Relaxed structures: CoSb2

The crystal structure of CoSb2 was changed from Pnnm to pyrite or P21/c. The composition was held, and the atoms and the lattice relaxed within each structure's symmetry.

CoSb2 (Pnnm), unstable to distortion according to a learned potential, relaxed in PBE (VASP):
{"group": "Pnnm", "cell": {"a": 5.612, "b": 6.417, "c": 3.405}, "sites": [["Co", "2a", 0, 0, 0], ["Sb", "4g", 0.2015, 0.3566, 0]]}

CoSb2 (Pa-3), relaxed in PBE (VASP):
{"group": "Pa-3", "cell": {"a": 6.264}, "sites": [["Co", "4a", 0, 0, 0], ["Sb", "8c", 0.1342, 0.6342, 0.8658]]}

CoSb2 (P21/c), relaxed in PBE (VASP):
{"group": "P2_1/c", "cell": {"a": 6.531, "b": 6.411, "c": 6.568, "beta": 117.07}, "sites": [["Co", "4e", 0.2697, 0.0007, 0.2814], ["Sb", "4e", 0.1466, 0.1408, 0.8694], ["Sb", "4e", 0.3488, 0.6445, 0.1658]]}
